Relaxed structures: K8LiAlP4

Biaxial strain was applied to K8LiAlP4 in the (010) plane. Positive strain is tensile. Indices refer to the conventional cell of the ordered crystal (C2/m). On the hexagonal axes of the simpler crystal in which Li and Al aren't told apart, (010) is of the type {11-20}. The atoms and the rest of the lattice relaxed, so that the only stress is the imposed one.

K8LiAlP4 (C2/m), relaxed in PBE (VASP):
{"group": "C2/m", "cell": {"a": 18.253, "b": 5.696, "c": 9.916, "beta": 99.76}, "sites": [["Al", "2a", 0, 0, 0], ["K", "4i", 0.0772, 0, 0.6792], ["K", "4i", 0.0883, 0.5, 0.2194], ["K", "4i", 0.183, 0.5, 0.8814], ["K", "4i", 0.1913, 0, 0.4189], ["Li", "2d", 0, 0.5, 0.5], ["P", "4i", 0.1223, 0, 0.0425], ["P", "4i", 0.1302, 0.5, 0.5534]]}

K8LiAlP4 (C2/m), +0.5% biaxial strain in the (010) plane, relaxed in PBE (VASP):
{"group": "C2/m", "cell": {"a": 18.345, "b": 5.68, "c": 9.966, "beta": 99.76}, "sites": [["Al", "2a", 0, 0, 0], ["K", "4i", 0.0768, 0, 0.6788], ["K", "4i", 0.0884, 0.5, 0.2193], ["K", "4i", 0.1828, 0.5, 0.8803], ["K", "4i", 0.1916, 0, 0.4196], ["Li", "2d", 0, 0.5, 0.5], ["P", "4i", 0.1218, 0, 0.0416], ["P", "4i", 0.1299, 0.5, 0.5527]]}

K8LiAlP4 (C2/m), +1% biaxial strain in the (010) plane, relaxed in PBE (VASP):
{"group": "C2/m", "cell": {"a": 18.436, "b": 5.664, "c": 10.015, "beta": 99.76}, "sites": [["Al", "2a", 0, 0, 0], ["K", "4i", 0.0764, 0, 0.6784], ["K", "4i", 0.0886, 0.5, 0.219], ["K", "4i", 0.1825, 0.5, 0.8791], ["K", "4i", 0.1919, 0, 0.4203], ["Li", "2d", 0, 0.5, 0.5], ["P", "4i", 0.1212, 0, 0.0405], ["P", "4i", 0.1296, 0.5, 0.5518]]}

K8LiAlP4 (C2/m), +1.5% biaxial strain in the (010) plane, relaxed in PBE (VASP):
{"group": "C2/m", "cell": {"a": 18.527, "b": 5.649, "c": 10.065, "beta": 99.76}, "sites": [["Al", "2a", 0, 0, 0], ["K", "4i", 0.0759, 0, 0.6779], ["K", "4i", 0.0888, 0.5, 0.2186], ["K", "4i", 0.1822, 0.5, 0.8779], ["K", "4i", 0.1922, 0, 0.4211], ["Li", "2d", 0, 0.5, 0.5], ["P", "4i", 0.1207, 0, 0.0392], ["P", "4i", 0.1294, 0.5, 0.5509]]}

K8LiAlP4 (C2/m), +1.5% biaxial strain in the (010) plane, other dimensions held, relaxed in PBE (VASP):
{"group": "C2/m", "cell": {"a": 18.527, "b": 5.696, "c": 10.065, "beta": 99.76}, "sites": [["Al", "2a", 0, 0, 0], ["K", "4i", 0.0766, 0, 0.6779], ["K", "4i", 0.0889, 0.5, 0.2187], ["K", "4i", 0.182, 0.5, 0.878], ["K", "4i", 0.1922, 0, 0.4209], ["Li", "2d", 0, 0.5, 0.5], ["P", "4i", 0.1208, 0, 0.0395], ["P", "4i", 0.1295, 0.5, 0.5512]]}
